Relaxed structures from a DFT study of interstitial Cr in MgAl2O4 (Fd-3m)

They can include metastable forms and reference structures, such as a clean host or a free molecule. Learned potentials proposed many of the starting structures, and made any amorphous part.

A periodic cell (Al24CrMg12O48, charge -1, atomic moments summing to 2.5 μB), relaxed in r2SCAN:
85
Lattice="-8.0847 -4.0424 4.0424 -4.0424 4.0424 8.0847 -4.0424 8.0847 -4.0424" pbc="T T T"
Cr -5.605 7.098 -3.082
Al -3.856 5.96 -1.773
O -5.685 5.688 -1.719
Al -2.058 2.058 -0.057
O -9.999 3.965 -0.106
Al -8.102 4.065 0.028
O -5.981 7.993 0.04
O -3.976 1.99 0.093
O -7.968 5.979 0.118
Al -6.039 6.015 0.056
O -4.107 6.17 0.083
O -6.216 4.122 0.236
Mg -7.042 1.049 1.012
Mg -11.164 5.021 1.042
Mg -7.123 9.153 1.122
O -10.125 1.867 1.916
O -2.286 2.077 1.95
Al -4.216 2.205 1.96
O -8.055 4.216 1.952
O -6.228 5.987 1.96
Al -8.131 6.103 2.042
O -8.136 -0.094 2.132
O -4.295 0.407 2.061
Al -6.17 4.114 2.114
O -10.033 6.192 2.142
O -8.249 7.995 2.141
O -6.081 2.255 2.186
O -4.248 4.022 2.179
O -11.926 3.777 2.28
Al -2.534 0.324 2.43
Mg -5.042 7.091 3.015
Mg -5.109 -1.02 3.058
Mg -9.139 3.08 3.067
O -8.21 -1.898 3.949
O -9.99 -0.095 3.91
Al -8.097 0.004 4.044
O -4.203 2.195 4.007
O -5.999 3.977 4.011
O -8.207 6.208 3.956
O -10.027 7.988 3.951
O -8.027 1.916 4.148
Al -6.121 2.031 4.052
Al -12.083 4.046 4.088
Al -4.067 4.089 4.061
Al -10.114 6.096 4.071
Al -8.092 8.115 4.057
O -6.149 8.238 4.094
O -7.946 10.004 4.07
O -6.214 0.111 4.167
O -10.183 4.208 4.231
O -12.034 5.964 4.158
Mg -11.077 0.944 5.128
Mg -7.109 5.092 5.148
Mg -11.155 9.184 5.074
O -8.026 0.101 5.938
O -6.247 1.878 5.916
O -3.883 4.206 5.93
Al -8.153 2.026 6.045
O -12.013 4.209 5.989
O -10.228 6.016 5.984
O -7.835 8.149 5.951
Al -6.123 0 6.082
Al -10.102 4.083 6.107
Al -12.122 6.103 6.08
O -5.896 6.258 6.091
O -10.056 2.159 6.161
O -8.25 3.92 6.169
O -14.028 6.226 6.17
O -12.24 8.005 6.187
Mg -5.011 2.991 6.79
Mg -9.104 -0.977 7.102
Mg -9.135 7.206 7.052
O -6.174 4.319 7.683
O -8.307 2.043 7.893
O -9.995 3.943 7.989
O -12.242 6.205 7.99
Al -10.137 2.042 8.064
Al -8.013 3.964 8.132
Al -14.146 6.095 8.078
O -10.247 0.126 8.181
O -12.021 1.944 8.191
O -10.215 1.926 9.988
Al -14.059 4.036 10.04
Al -10.086 0.04 10.098
Al -12.111 2.046 10.111

A periodic cell (Al24CrMg12O48, charge -2, atomic moments summing to 1.6 μB), relaxed in r2SCAN:
85
Lattice="-8.0847 -4.0424 4.0424 -4.0424 4.0424 8.0847 -4.0424 8.0847 -4.0424" pbc="T T T"
Al -4.019 6.096 -2.018
O -5.961 6.205 -1.962
O -4.217 6.176 -0.154
O -10.024 3.962 -0.132
Al -6.093 6.037 -0.069
O -6.001 7.977 -0.15
Al -2.002 2.065 -0.011
Al -8.066 4.046 -0.049
O -6.143 4.108 -0.041
O -3.911 1.912 0.079
O -7.981 5.924 0.055
Mg -7.101 1.076 0.952
Mg -11.17 5.05 0.954
Mg -7.086 9.042 1.044
O -6.088 5.87 1.737
O -7.868 4.059 1.79
O -3.923 0.107 1.882
O -2.108 1.916 1.873
Al -5.99 4.024 1.877
O -10.279 6.43 1.857
Al -2.015 0.009 2.001
O -10.19 2.038 1.963
Al -4.01 2.017 1.978
O -5.892 2.125 2.04
O -8.149 -0.057 2.129
Al -10.055 0.107 2.052
O -4.066 3.915 2.069
O -12.245 3.967 2.141
Al -8.057 5.929 2.235
O -8.204 7.921 2.201
Mg -5.053 -1.001 3.045
Mg -9.091 3.24 3.062
Mg -5.334 6.938 3.155
Al -10.424 6.478 3.654
O -10.33 8.271 3.685
O -5.844 3.883 3.806
O -8.184 -1.859 3.915
O -9.974 -0.055 3.938
Al -6.059 2.066 3.931
O -4.094 2.104 3.889
O -7.164 6.19 3.893
Al -8.089 0.074 4.009
Al -4 4.019 3.99
O -6.161 0.22 4.059
O -7.974 1.991 4.088
Al -12.184 4.007 4.086
O -12.123 5.957 4.15
Al -8.024 7.856 4.181
O -6.089 8.34 4.245
O -7.969 10.005 4.199
O -10.373 3.856 4.379
Cr -8.857 5.405 4.703
Mg -11.127 1.088 4.988
Mg -11.191 9.165 5.081
Mg -6.641 4.854 5.215
O -6.165 2.039 5.834
O -8.064 0.231 5.854
Al -6.056 0.156 5.932
O -3.987 4.154 5.945
Al -8.125 2.075 6.019
O -12.261 4.091 6.022
Al -12.193 6.017 6.1
O -12.269 7.954 6.138
O -7.876 8.29 6.057
Al -10.395 3.924 6.201
O -8.167 3.941 6.181
O -10.373 5.745 6.247
O -14.103 6.192 6.179
O -5.878 6.246 6.233
O -10.048 2.091 6.257
Mg -9.066 7.014 6.902
Mg -9.125 -0.942 7.007
Mg -5.037 2.961 7.111
O -8.223 2.176 7.968
O -10.039 3.874 8.044
O -12.306 6.214 7.972
Al -10.111 2.004 8.125
Al -8.102 4.06 8.067
Al -14.175 6.109 8.128
O -10.216 0.106 8.212
O -12.032 1.899 8.209
O -6.153 4.167 8.157
O -10.22 1.895 10.016
Al -10.135 -0.019 10.115
Al -12.107 2.064 10.117

A periodic cell (Al24CrMg12O48, charge +6), relaxed in r2SCAN:
85
Lattice="-8.0847 -4.0424 4.0424 -4.0424 4.0424 8.0847 -4.0424 8.0847 -4.0424" pbc="T T T"
Al -4.069 6.069 -1.971
O -5.997 6.219 -1.825
Al -1.939 1.999 -0.062
O -10.016 3.908 -0.062
O -4.283 6.266 -0.067
Al -6.084 5.904 0.023
O -5.991 8.334 -0.025
Al -8.106 4.04 0.09
O -6.193 4.084 0.132
O -7.95 6.091 0.148
O -3.834 1.908 0.159
Mg -7.92 8.319 0.451
Mg -7.051 1.056 1.078
Mg -11.11 5.095 1.119
O -7.954 4.167 1.945
O -6.131 5.933 1.913
Al -1.983 -0.015 1.968
O -3.877 0.133 2.024
Al -4.025 2.03 1.999
Al -10.067 0.021 2.1
O -10.22 1.934 2.101
O -2.063 1.935 2.143
Al -6.046 4.033 2.056
Al -8.035 6.053 2.137
O -8.138 -0.098 2.186
O -5.866 2.141 2.199
O -4.002 3.924 2.158
O -12.261 3.967 2.223
O -9.95 6.17 2.236
Al -10.078 8.085 2.164
O -8.16 7.956 2.26
Mg -5.12 -1.119 2.881
Mg -9.038 3.071 3.119
Mg -5.075 7.124 3.051
O -8.111 -1.912 3.932
Al -7.95 -0.006 4.048
O -3.877 2.121 3.976
O -5.885 3.907 3.954
O -8.085 6.175 4.019
O -9.953 7.969 4.039
O -9.929 -0.14 4.13
Al -6.089 2.048 4.088
Al -12.041 4 4.072
Al -4.072 4.088 4.061
O -12.278 6.023 4.148
Al -9.907 6.101 4.095
Al -8.015 8.111 4.12
O -5.946 0.131 4.174
O -7.914 1.898 4.173
O -10.222 4.218 4.188
Cr -13.973 6.082 4.244
O -6.121 8.257 4.24
O -7.93 10.028 4.248
Mg -11.234 1.124 4.93
Mg -6.991 5.037 5.106
Mg -11.131 9.083 5.084
O -7.849 0.132 5.95
O -3.873 4.15 5.929
O -10.202 5.993 5.948
O -14.075 6.153 5.935
O -6.097 1.931 5.976
O -12.005 4.228 5.95
Al -7.978 2.05 6.089
Al -10.048 4.08 6.072
O -7.929 8.229 6.062
Mg -9.663 -0.218 6.225
O -9.962 2.003 6.194
O -8.179 3.931 6.178
O -5.899 6.207 6.191
O -12.287 7.937 6.232
Al -14.163 8.161 6.194
Al -11.979 6.079 6.264
Mg -4.965 3.017 7.098
Mg -9.031 7.049 7.105
O -8.197 2.16 8.009
O -9.975 4.013 7.967
O -12.297 6.17 8.042
Al -10.095 2.189 8.064
Al -8.032 4.062 8.083
O -10.148 -0.202 8.159
O -11.95 1.9 8.158
O -6.115 4.18 8.225
Al -14.152 6.075 8.351
O -10.204 1.851 9.881
Al -12.114 2.048 10.092

A periodic cell (Al24CrMg12O48, charge +5, atomic moments summing to 0.9 μB), relaxed in r2SCAN:
85
Lattice="-8.0847 -4.0424 4.0424 -4.0424 4.0424 8.0847 -4.0424 8.0847 -4.0424" pbc="T T T"
Al -4.058 6.079 -1.979
Al -6.013 8.068 -2.046
O -5.992 6.211 -1.835
Al -1.942 2.005 -0.056
O -10.015 3.909 -0.075
O -4.263 6.265 -0.077
Al -6.077 5.947 0.026
O -5.986 8.25 -0.037
Al -8.101 4.039 0.067
O -6.186 4.108 0.135
O -3.837 1.917 0.161
O -7.954 6.095 0.154
Mg -7.894 8.311 0.461
Mg -7.052 1.048 1.06
Mg -11.108 5.085 1.106
O -7.954 4.164 1.935
O -6.138 5.936 1.922
O -3.879 0.137 2.02
Al -4.03 2.034 2.002
Al -10.067 0.026 2.088
O -10.208 1.928 2.073
Al -6.041 4.041 2.052
Al -8.048 6.046 2.139
O -8.141 -0.095 2.187
O -2.066 1.942 2.166
O -5.872 2.141 2.192
O -4.016 3.927 2.157
O -12.244 3.952 2.197
O -9.96 6.167 2.229
Al -10.077 8.083 2.162
O -8.171 7.948 2.262
Mg -5.113 -1.116 2.885
Mg -5.07 7.121 3.049
Mg -9.046 3.071 3.108
O -8.117 -1.901 3.939
Al -7.953 0.001 4.05
O -3.892 2.122 3.982
O -5.879 3.912 3.954
O -8.111 6.167 4.021
O -9.958 7.967 4.036
O -9.929 -0.135 4.14
Al -6.079 2.053 4.087
Al -12.066 4.029 4.067
Al -4.051 4.093 4.074
Al -9.958 6.093 4.096
Al -8.026 8.103 4.119
O -5.94 0.138 4.174
O -7.909 1.908 4.168
O -10.22 4.203 4.19
O -12.237 5.978 4.19
Cr -14.015 6.072 4.227
O -6.126 8.245 4.233
O -7.931 10.016 4.235
Mg -11.233 1.128 4.944
Mg -6.997 5.04 5.103
Mg -11.127 9.08 5.085
O -7.842 0.142 5.94
O -3.893 4.164 5.949
O -6.094 1.937 5.976
O -11.989 4.194 5.972
O -10.203 5.986 5.96
O -14.051 6.168 5.96
Al -7.973 2.058 6.088
Al -10.061 4.073 6.079
O -7.928 8.228 6.057
O -9.949 1.999 6.195
O -8.177 3.934 6.186
Al -12.008 6.074 6.213
O -5.907 6.214 6.196
O -12.272 7.959 6.234
Al -14.161 8.144 6.161
Mg -9.643 -0.213 6.265
Mg -4.969 3.026 7.108
Mg -9.043 7.058 7.104
O -8.181 2.161 8.009
O -9.965 3.987 7.978
O -12.287 6.166 8.022
Al -10.086 2.144 8.073
Al -8.033 4.059 8.096
O -10.162 -0.119 8.167
O -11.958 1.911 8.166
O -6.115 4.19 8.239
Al -14.149 6.072 8.307
O -10.209 1.859 9.901
Al -12.114 2.04 10.099

A periodic cell (Al52CrMg26O104, charge +4, atomic moments summing to 1.8 μB), relaxed in r2SCAN:
183
Lattice="12.1271 4.0424 0 4.0424 0 12.1271 0 -12.1271 4.0424" pbc="T T T"
Al 6.044 1.999 0.083
Mg 9.095 1.002 1.009
O 1.887 -2.129 1.927
O 9.991 -2.127 1.907
O 4.172 0.119 1.926
O 12.206 0.121 1.915
Al 1.999 -4.047 2.029
Al 8.095 -2.013 2.016
Al 6.071 0.003 2.044
Al 12.127 2.023 2.016
O 3.922 -4.169 2.115
O 6.19 -1.895 2.133
O 10.186 2.164 2.138
O 7.993 -0.092 2.161
Mg 7.088 -5.041 3.024
Mg 3.034 -1.008 3.01
Mg 11.116 -1.019 3.031
O 6.162 -8.239 3.924
O 3.926 -5.969 3.917
O 12.005 -5.975 3.928
O 2.108 -4.168 3.926
O 10.212 -4.169 3.921
O 11.997 2.136 3.942
Al 2.012 -6.076 4.037
Al 10.098 -6.068 4.026
Al 4.017 -4.053 4.024
Al 12.127 -4.056 4.036
Al 6.043 -2.047 4.004
O 7.987 -1.9 3.956
O 6.197 -0.106 3.975
Al 8.083 -0.021 4.048
Al 10.126 2.007 3.969
Al 8.084 -8.083 4.062
O 9.982 -7.988 4.145
O 8.178 -6.187 4.145
O 5.931 -3.953 4.111
O 4.129 -2.144 4.115
O 1.945 0.121 4.144
O 4.174 -10.209 4.166
O 1.907 -7.984 4.151
O 12.218 -2.141 4.16
O 10.013 0.14 4.208
O 8.245 1.906 4.218
Mg 5.033 -7.084 5.046
Mg 9.119 -3.038 5.042
Mg 1.001 -11.103 5.082
Mg 5.055 1.028 5.064
Mg 13.132 1.013 5.06
O 4.118 -3.95 5.928
O 5.886 -2.192 5.873
O 5.969 -10.217 5.99
Al 10.097 -8.066 6.04
O 8.193 -7.977 5.974
O 1.902 -6.182 5.962
O 9.972 -6.181 5.966
Al 8.056 -6.036 6.029
Al 6.021 -4.069 6.016
O 12.228 -3.936 5.959
Al 4.018 -2.044 6.016
Al 10.155 -0.039 6.049
Al 4.045 -10.101 6.087
Al 2.03 -8.09 6.065
O 6.149 -5.95 6.148
Al 12.145 -2.048 6.055
Al 2.039 0.007 6.059
O 8.229 0.116 6.083
Al 8.071 2.017 6.058
O 2.143 -9.993 6.182
O 3.945 -8.194 6.187
O 11.977 -8.176 6.205
O 7.949 -4.106 6.152
O 2.131 -1.91 6.18
O 10.206 -1.898 6.229
O 3.962 -0.117 6.184
O 12.021 -0.128 6.205
O 10.035 1.924 6.202
Mg 6.951 -1.139 6.909
Mg 7.087 -9.108 7.099
Mg 3.035 -5.067 7.069
Mg 11.121 -5.065 7.064
O 7.905 -5.88 7.906
O 6.15 -4.108 7.947
O 3.954 -9.981 7.991
O 2.144 -8.187 7.982
O 3.977 -1.904 7.959
O 11.991 -1.912 8.01
O 10.215 0.044 8.021
Al 2.048 -10.091 8.083
Al 4.05 -8.082 8.091
Al 12.197 -8.067 8.068
Al 6.03 -6.037 8.066
Al 8.033 -4.009 8.052
Al 10.129 -2.106 8.106
Al 12.192 -0.065 8.094
Al 4.034 -0.012 8.075
Al 14.228 2.037 8.056
O 10.207 -8.215 8.169
O 5.995 -7.968 8.222
O 4.161 -6.171 8.208
O 12.254 -6.159 8.189
O 9.953 -3.955 8.188
O 8.206 -1.974 8.202
O 6.152 0.134 8.2
O 14.034 0.152 8.175
O 12.053 1.898 8.174
Cr 10.236 2.019 8.216
Mg 8.295 0.197 8.496
Mg 8.921 -6.948 8.981
Mg 13.149 -3.052 9.107
Mg 5.055 -3.029 9.116
O 14.036 1.94 9.945
O 4.183 -7.974 10.017
O 12.307 -7.94 9.975
O 5.991 -6.171 10.006
O 14.074 -6.157 9.996
O 8.181 -3.931 9.968
O 9.987 -2.138 9.987
O 4.182 0.093 9.96
O 12.254 0.138 9.984
O 10.199 2.139 10.031
Al 6.065 -8.062 10.108
Al 4.049 -6.06 10.117
Al 12.199 -6.034 10.092
Al 10.092 -4.039 10.098
Al 14.173 -0.009 10.107
O 10.209 -6.111 10.23
O 11.977 -4.168 10.192
O 3.93 -4.147 10.214
Al 8.068 -2.048 10.195
O 6.168 -1.92 10.247
O 14.258 -1.903 10.201
Al 6.047 -0.01 10.189
Al 12.212 2.022 10.182
O 6.229 -9.993 10.27
Mg 10.508 -8.285 10.317
O 8.098 -8.208 10.252
O 7.955 -0.141 10.298
Mg 3.039 -9.081 11.125
Mg 7.072 -5.032 11.148
Mg 11.1 -0.986 11.101
Mg 15.175 3.046 11.107
O 6.224 -8.225 12.035
O 14.265 -8.211 12.016
O 3.927 -5.951 12.013
O 12.004 -5.94 12.008
O 10.191 -4.143 11.984
O 14.251 -0.093 12.002
O 11.979 2.109 12.007
O 8.217 -10.014 12.06
Al 4.035 -4.037 12.134
Al 12.133 -4.016 12.12
Al 14.143 -2.012 12.121
O 7.969 -1.927 12.063
O 6.159 -0.111 12.062
O 4.161 -10.247 12.22
Al 5.99 -10.089 12.157
Al 8.067 -8.051 12.176
O 10.041 -8.139 12.238
O 8.244 -6.195 12.226
Al 10.126 -5.981 12.151
O 14.029 -3.924 12.221
O 4.134 -2.119 12.246
O 12.229 -2.116 12.221
Al 6.05 -2.025 12.161
Al 8.09 0.003 12.158
O 5.937 -3.93 12.251
O 10.011 0.126 12.251
Mg 5.037 -7.075 13.139
Mg 13.116 -7.093 13.112
Mg 9.102 -3.028 13.17
O 5.957 -10.218 14.033
O 8.223 -7.968 14.04
O 10.024 -6.184 14.01
O 12.228 -3.922 14.022
Al 14.143 -4.046 14.135
Al 4.026 -10.113 14.157
O 3.926 -8.215 14.243
Al 10.115 -8.026 14.209
Al 8.065 -6.052 14.161
O 6.167 -5.966 14.243
O 14.248 -5.974 14.24
O 12.009 -8.222 14.269
Mg 7.089 -9.107 15.163

A periodic cell (Al52CrMg26O104, charge +2, atomic moments summing to 3.5 μB), relaxed in r2SCAN:
183
Lattice="12.1271 4.0424 0 4.0424 0 12.1271 0 -12.1271 4.0424" pbc="T T T"
Mg 9.085 1.011 1.009
O 1.906 -2.103 1.94
O 9.997 -2.136 1.926
O 4.159 0.114 1.912
O 12.213 0.124 1.945
Al 8.09 -2.021 2.032
Al 6.072 0.011 2.028
Al 12.123 2.032 2.016
O 3.927 -4.162 2.104
Al 1.994 -4.016 2.062
O 6.181 -1.903 2.134
O 7.985 -0.108 2.144
O 10.212 2.13 2.113
Mg 7.068 -5.057 3.025
Mg 3.043 -0.999 3.041
Mg 11.111 -1.018 3.049
O 6.166 -8.195 3.907
O 3.934 -5.962 3.915
O 12.022 -5.959 3.929
O 2.136 -4.166 3.934
O 10.221 -4.159 3.933
O 7.983 -1.905 3.943
O 6.184 -0.105 3.944
O 12.028 2.124 3.922
Al 6.061 -10.105 4.046
Al 8.082 -8.084 4.035
Al 2.02 -6.077 4.042
Al 10.107 -6.065 4.04
Al 12.127 -4.054 4.048
Al 4.045 -4.044 4.034
Al 6.065 -2.017 4.039
Al 8.091 -0.006 4.045
Al 10.122 1.994 3.981
O 4.158 -10.211 4.148
O 9.985 -7.971 4.144
O 8.185 -6.179 4.133
O 5.947 -3.931 4.133
O 4.151 -2.134 4.148
O 1.916 -7.98 4.151
O 12.24 -2.138 4.158
O 1.904 0.091 4.183
O 10.016 0.124 4.188
O 8.21 1.905 4.161
Mg 1.019 -11.107 5.044
Mg 5.042 -7.092 5.039
Mg 9.107 -3.036 5.042
Mg 13.142 0.998 5.047
Mg 5.049 1.001 5.054
O 8.181 -7.974 5.938
O 9.98 -6.172 5.944
O 4.145 -3.934 5.94
O 5.955 -2.132 5.945
O 5.96 -10.204 5.961
O 1.908 -6.185 5.956
Al 8.074 -6.077 6.036
Al 6.049 -4.038 6.036
O 12.232 -3.948 5.962
O 8.229 0.123 5.977
Al 8.066 1.989 6.045
O 10.018 2.052 5.966
Al 4.049 -10.105 6.067
Al 2.015 -8.097 6.067
Al 10.091 -8.073 6.059
O 6.147 -5.949 6.141
O 7.964 -4.15 6.145
Al 4.043 -2.028 6.057
Al 12.129 -2.038 6.065
Al 2.028 -0.031 6.078
Al 10.129 -0.01 6.08
O 2.138 -10.008 6.181
O 3.928 -8.196 6.18
O 12.023 -8.187 6.153
O 2.115 -1.926 6.192
O 10.214 -1.916 6.185
O 3.932 -0.121 6.176
O 12.023 -0.104 6.197
Mg 7.089 -9.074 7.097
Mg 3.035 -5.062 7.059
Mg 11.103 -5.086 7.09
Mg 7.079 -1.021 7.068
Mg 11.278 2.876 7.262
O 10.247 -8.217 7.935
O 7.907 -5.933 7.925
O 3.931 -10.002 7.986
O 2.129 -8.209 7.984
Al 12.165 -8.096 8.02
Al 5.993 -6.049 8.023
O 6.149 -4.141 7.952
Al 8.062 -4.013 8.009
O 3.945 -1.916 7.973
O 12.011 -1.934 7.987
O 10.227 -0.106 7.984
Al 2.031 -10.117 8.085
Al 4.024 -8.091 8.083
Al 10.105 -2.027 8.085
Al 12.163 -0.057 8.123
Al 4.047 -0.006 8.083
Al 14.199 1.979 8.121
O 5.936 -7.96 8.206
O 4.132 -6.175 8.206
O 12.256 -6.189 8.209
O 9.983 -3.941 8.202
O 8.182 -2.151 8.219
O 5.967 0.107 8.187
O 14.074 0.067 8.226
O 12.324 1.812 8.284
Mg 5.042 -3.035 9.1
Mg 13.162 -3.026 9.097
Mg 9.082 1.001 9.095
Mg 9.997 -7.93 9.774
Cr 8.241 -6.197 9.793
O 4.133 -7.975 10.005
O 12.121 -8.004 10.012
O 5.943 -6.156 10.017
O 14.042 -6.212 10.017
O 8.184 -4.094 9.986
O 9.967 -2.156 10.01
O 4.164 0.106 9.988
O 12.253 0.068 10.033
O 14.07 1.887 10.033
Al 5.998 -8.104 10.095
Al 4.018 -6.058 10.125
Al 12.192 -6.038 10.113
Al 10.162 -4.02 10.097
Al 8.071 -2.011 10.117
Al 6.068 -0.003 10.102
Al 14.163 -0.017 10.134
O 6.185 -9.985 10.202
O 8.019 -8.157 10.175
O 10.294 -5.99 10.236
O 3.949 -4.155 10.247
O 12.042 -4.148 10.219
O 6.18 -1.936 10.228
O 14.263 -1.921 10.24
O 7.975 -0.118 10.217
Al 12.157 1.982 10.153
O 10.222 2.129 10.188
Mg 3.025 -9.105 11.13
Mg 11.108 -1.028 11.136
Mg 15.165 3.049 11.126
Mg 6.878 -4.942 11.274
O 7.983 -9.983 11.99
O 6.181 -8.19 11.99
O 14.245 -8.221 12.022
O 3.944 -5.945 12.037
O 12.053 -5.947 12.031
O 10.226 -4.155 12.004
O 7.971 -1.934 12.012
O 6.182 -0.101 12.012
O 14.252 -0.118 12.04
O 12.009 2.132 12.02
Al 6.058 -10.118 12.126
Al 8.064 -8.11 12.143
O 10.013 -7.983 12.121
O 8.205 -6.175 12.09
Al 12.153 -4.03 12.147
Al 14.154 -2.023 12.149
Al 8.091 0.002 12.132
O 4.16 -10.221 12.231
Al 10.171 -6.038 12.156
Al 4 -4.019 12.165
O 14.049 -3.931 12.249
O 12.239 -2.137 12.249
Al 6.042 -1.98 12.157
O 9.996 0.113 12.238
O 5.88 -3.853 12.321
O 4.136 -2.106 12.254
Mg 5.042 -7.09 13.143
Mg 9.11 -3.024 13.144
Mg 13.165 -7.077 13.156
O 5.969 -10.213 14.026
O 8.204 -7.963 13.994
O 9.985 -6.186 13.999
O 12.237 -3.936 14.045
Al 10.118 -8.102 14.144
Al 4.049 -10.108 14.153
O 12.013 -8.212 14.23
Al 8.077 -6.055 14.153
O 6.182 -5.951 14.228
Al 14.155 -4.046 14.16
O 3.94 -8.203 14.263
O 14.27 -5.955 14.26
Mg 7.08 -9.091 15.155

A periodic cell (Al52CrMg26O104, atomic moments summing to 3.2 μB), relaxed in r2SCAN:
183
Lattice="12.1271 4.0424 0 4.0424 0 12.1271 0 -12.1271 4.0424" pbc="T T T"
Mg 9.099 1.015 0.968
O 9.994 -2.178 1.934
O 1.91 -2.132 1.923
O 4.136 0.127 1.928
O 12.238 0.1 1.915
Al 2.019 -4.045 2.02
Al 8.084 -2.026 2.011
Al 6.058 0.015 2.022
Al 12.121 2.016 2.015
O 3.924 -4.157 2.132
O 6.172 -1.907 2.113
O 7.976 -0.107 2.109
O 10.209 2.125 2.114
Mg 7.07 -5.068 3.033
Mg 3.03 -1.008 3.033
Mg 11.102 -1.019 3.019
O 6.154 -8.168 3.927
O 3.918 -5.947 3.934
O 12.015 -5.948 3.937
O 10.208 -4.163 3.941
O 2.124 -4.148 3.928
O 7.982 -1.914 3.896
O 6.175 -0.107 3.912
O 12.001 2.137 3.917
Al 2.009 -6.051 4.042
Al 10.107 -6.071 4.047
Al 4.033 -4.039 4.041
Al 12.118 -4.036 4.043
Al 6.076 -2.03 4.005
Al 8.078 -0.005 4.026
Al 10.088 2.012 4.019
Al 6.022 -10.084 4.069
Al 8.069 -8.089 4.05
O 1.902 -7.953 4.149
O 8.196 -6.185 4.14
O 5.938 -3.955 4.123
O 4.163 -2.128 4.134
O 9.99 0.105 4.142
O 1.901 0.176 4.08
O 8.183 1.905 4.138
O 4.133 -10.198 4.17
O 9.984 -7.974 4.156
O 12.224 -2.12 4.15
Mg 5.036 -7.062 5.047
Mg 9.08 -3.028 5.03
Mg 13.109 0.997 5.012
Mg 5.08 1.051 5.011
Mg 1.003 -11.103 5.059
O 9.996 -6.182 5.947
O 12.226 -3.922 5.943
O 6.027 -2.152 5.856
O 8.168 0.101 5.943
O 9.973 1.898 5.925
O 5.923 -10.2 5.975
Al 2.015 -8.049 6.049
O 8.191 -7.974 5.951
O 1.898 -6.147 5.951
Al 8.087 -6.073 6.046
Al 6.078 -4.052 6.024
O 4.141 -3.914 5.954
Al 4.113 -2.001 6.043
O 2.108 -1.797 6.019
Al 4.025 -10.09 6.071
Al 10.097 -8.09 6.054
O 6.178 -5.966 6.146
O 7.993 -4.173 6.142
Al 12.108 -2.021 6.061
O 3.961 -0.071 6.128
Al 10.079 -0.008 6.055
Al 8.071 2.015 6.053
O 2.114 -9.957 6.152
O 3.923 -8.174 6.168
O 12.006 -8.196 6.16
O 10.192 -1.91 6.15
O 12.012 -0.104 6.191
Mg 7.077 -9.097 7.06
Mg 3.01 -5.032 7.111
Mg 11.095 -5.037 7.051
Mg 7.018 -1.021 7.077
Al 13.725 2.423 7.735
O 2.118 -8.153 7.95
O 7.985 -5.979 7.948
O 6.222 -4.214 7.91
O 4.452 -1.844 7.858
Al 1.987 -10.041 8.031
O 3.91 -9.971 7.967
O 10.205 -8.205 7.965
O 11.938 -1.961 7.964
O 10.173 -0.13 7.959
Al 4.036 -8.071 8.077
Al 12.11 -8.073 8.059
Al 6.072 -6.092 8.056
Al 8.096 -4.07 8.053
Al 10.06 -2.035 8.066
Al 12.075 -0.06 8.11
Al 4.106 0.012 8.068
O 5.955 -7.982 8.182
O 4.159 -6.175 8.193
O 12.201 -6.159 8.172
O 9.967 -3.946 8.189
O 8.158 -2.145 8.193
O 6.024 0.193 8.217
O 12.078 1.92 8.191
O 13.909 -0.174 8.368
Mg 9.089 -7.077 9.076
Mg 13.113 -3.024 9.081
Cr 3.122 -2.554 9.067
Mg 9.092 1.016 9.093
Mg 5.4 -3.142 9.183
O 14.023 -6.088 9.917
Al 2.087 -11.985 9.966
O 4.162 -7.978 9.991
O 12.235 -7.963 9.971
O 5.972 -6.176 9.977
O 8.147 -3.938 9.985
O 9.961 -2.155 9.991
O 4.165 0.144 9.996
O 12.055 0.055 10.032
Al 6.074 -8.081 10.094
Al 4.05 -6.08 10.11
Al 12.106 -6.044 10.085
Al 10.078 -4.052 10.1
Al 8.095 -2.003 10.126
Al 6.084 0.038 10.119
O 6.18 -9.981 10.208
O 7.987 -8.19 10.21
O 10.193 -5.956 10.211
O 3.998 -4.194 10.239
O 11.99 -4.145 10.208
O 7.995 -0.089 10.244
Al 12.066 1.981 10.188
O 10.178 2.144 10.239
O 14.244 -2.009 10.293
O 6.226 -1.863 10.271
Al 13.894 -0.191 10.253
O 13.876 1.694 10.449
Mg 3.037 -9.1 11.11
Mg 10.998 -9.042 11.053
Mg 7.074 -5.079 11.138
Mg 11.013 -1.076 11.188
Mg 15.163 3.047 11.154
O 14.215 -7.957 11.849
O 7.996 -9.973 12.01
O 6.185 -8.181 12.009
O 3.961 -5.991 12.029
O 11.992 -5.948 12.002
O 10.192 -4.151 12.01
O 7.991 -1.897 12.045
O 6.171 -0.093 12.038
Al 6.084 -10.076 12.135
Al 8.084 -8.076 12.128
Al 10.091 -6.054 12.129
Al 4.043 -4.066 12.135
Al 12.111 -4.052 12.125
O 14.248 -0.238 12.096
O 11.927 2.143 12.087
O 4.177 -10.195 12.233
O 9.984 -7.955 12.245
O 8.192 -6.171 12.248
O 5.965 -3.929 12.239
O 12.231 -2.16 12.243
Al 14.18 -2.105 12.182
Al 6.072 -2.008 12.153
Al 8.074 0.014 12.151
O 14.031 -3.984 12.261
O 4.16 -2.142 12.253
O 9.967 0.126 12.263
Mg 5.067 -7.095 13.157
Mg 13.109 -7.024 13.154
Mg 9.086 -3.042 13.153
O 8.186 -7.965 14.041
O 9.996 -6.174 14.037
O 12.221 -3.952 14.037
O 5.961 -10.179 14.058
Al 4.05 -10.094 14.148
Al 10.095 -8.083 14.153
Al 8.08 -6.063 14.158
Al 14.133 -4.071 14.17
O 3.924 -8.196 14.267
O 12.027 -8.223 14.257
O 6.17 -5.951 14.26
O 14.26 -5.964 14.271
Mg 7.076 -9.073 15.175
